Relaxed structures: BaLa2Co

In BaLa2Co, every Co atom was replaced by Fe, Ni, Ru or Pt. Each began in the structure of BaLa2Co, and the atoms and the lattice relaxed within its symmetry.

BaLa2Co (R3m), relaxed in BEEF-vdW (VASP):
{"group": "R3m", "cell": {"a": 4.158, "c": 29.945}, "sites": [["Ba", "3a", 0, 0, 0.9999], ["Co", "3a", 0, 0, 0.1643], ["La", "3a", 0, 0, 0.547], ["La", "3a", 0, 0, 0.7825]]}

BaLa2Co (R3m), relaxed in HSE12s (our DFT code):
{"group": "R3m", "cell": {"a": 4.152, "c": 30.454}, "sites": [["Ba", "3a", 0, 0, 0.9996], ["Co", "3a", 0, 0, 0.8358], ["La", "3a", 0, 0, 0.2155], ["La", "3a", 0, 0, 0.4554]]}

BaLa2Fe (R3m), unstable to distortion according to a learned potential, relaxed in BEEF-vdW (VASP):
{"group": "R3m", "cell": {"a": 4.147, "c": 29.446}, "sites": [["Ba", "3a", 0, 0, 0.0001], ["Fe", "3a", 0, 0, 0.8359], ["La", "3a", 0, 0, 0.2175], ["La", "3a", 0, 0, 0.4528]]}

BaLa2Ni (R3m), relaxed in PBEsol (our DFT code):
{"group": "R3m", "cell": {"a": 4.099, "c": 29.218}, "sites": [["Ba", "3a", 0, 0, 0], ["La", "3a", 0, 0, 0.549], ["La", "3a", 0, 0, 0.7807], ["Ni", "3a", 0, 0, 0.1641]]}

BaLa2Ni (R3m), relaxed in BEEF-vdW (VASP):
{"group": "R3m", "cell": {"a": 4.199, "c": 30.062}, "sites": [["Ba", "3a", 0, 0, 0.0005], ["La", "3a", 0, 0, 0.2194], ["La", "3a", 0, 0, 0.4507], ["Ni", "3a", 0, 0, 0.8356]]}

BaLa2Ni (R3m), relaxed in HSE06 (our DFT code):
{"group": "R3m", "cell": {"a": 4.226, "c": 30.381}, "sites": [["Ba", "3a", 0, 0, 0.0006], ["La", "3a", 0, 0, 0.2172], ["La", "3a", 0, 0, 0.4531], ["Ni", "3a", 0, 0, 0.8354]]}

BaLa2Ru (R3m), relaxed in BEEF-vdW (VASP):
{"group": "R3m", "cell": {"a": 4.25, "c": 29.96}, "sites": [["Ba", "3a", 0, 0, 0.9999], ["La", "3a", 0, 0, 0.5477], ["La", "3a", 0, 0, 0.7817], ["Ru", "3a", 0, 0, 0.1644]]}

BaLa2Ru (R3m), relaxed in HSE06 (our DFT code):
{"group": "R3m", "cell": {"a": 4.244, "c": 30.394}, "sites": [["Ba", "3a", 0, 0, 0.0005], ["La", "3a", 0, 0, 0.2161], ["La", "3a", 0, 0, 0.4543], ["Ru", "3a", 0, 0, 0.8354]]}

BaLa2Pt (R3m), relaxed in PBEsol (our DFT code):
{"group": "R3m", "cell": {"a": 4.258, "c": 29.485}, "sites": [["Ba", "3a", 0, 0, 0.0001], ["La", "3a", 0, 0, 0.5499], ["La", "3a", 0, 0, 0.7793], ["Pt", "3a", 0, 0, 0.1644]]}

BaLa2Pt (R3m), relaxed in BEEF-vdW (VASP):
{"group": "R3m", "cell": {"a": 4.337, "c": 30.326}, "sites": [["Ba", "3a", 0, 0, 0.9999], ["La", "3a", 0, 0, 0.5502], ["La", "3a", 0, 0, 0.7791], ["Pt", "3a", 0, 0, 0.1645]]}

BaLa2Pt (R3m), relaxed in HSE12s (our DFT code):
{"group": "R3m", "cell": {"a": 4.37, "c": 30.704}, "sites": [["Ba", "3a", 0, 0, 0.0002], ["La", "3a", 0, 0, 0.2183], ["La", "3a", 0, 0, 0.4525], ["Pt", "3a", 0, 0, 0.8353]]}

BaLa2Pt (R3m), relaxed in HSE06 (our DFT code):
{"group": "R3m", "cell": {"a": 4.365, "c": 30.625}, "sites": [["Ba", "3a", 0, 0, 0.9997], ["La", "3a", 0, 0, 0.5475], ["La", "3a", 0, 0, 0.7817], ["Pt", "3a", 0, 0, 0.1648]]}

BaLa2Pt (R3m), held on the lattice of BaLa2Co, relaxed in r2SCAN (our DFT code):
{"group": "R3m", "cell": {"a": 4.151, "c": 29.986}, "sites": [["Ba", "3a", 0, 0, 0.0004], ["La", "3a", 0, 0, 0.5521], ["La", "3a", 0, 0, 0.7769], ["Pt", "3a", 0, 0, 0.1643]]}

BaLa2Pt (R3m), held on the lattice of BaLa2Co, relaxed in PBEsol (our DFT code):
{"group": "R3m", "cell": {"a": 4.055, "c": 29.125}, "sites": [["Ba", "3a", 0, 0, 0.0004], ["La", "3a", 0, 0, 0.2251], ["La", "3a", 0, 0, 0.4454], ["Pt", "3a", 0, 0, 0.8355]]}

BaLa2Pt (R3m), held on the lattice of BaLa2Co, relaxed in BEEF-vdW (VASP):
{"group": "R3m", "cell": {"a": 4.158, "c": 29.944}, "sites": [["Ba", "3a", 0, 0, 0.0005], ["La", "3a", 0, 0, 0.2246], ["La", "3a", 0, 0, 0.4457], ["Pt", "3a", 0, 0, 0.8355]]}

BaLa2Pt (R3m), held on the lattice of BaLa2Co, relaxed in HSE06 (our DFT code):
{"group": "R3m", "cell": {"a": 4.153, "c": 30.423}, "sites": [["Ba", "3a", 0, 0, 0.9997], ["La", "3a", 0, 0, 0.5513], ["La", "3a", 0, 0, 0.778], ["Pt", "3a", 0, 0, 0.1646]]}
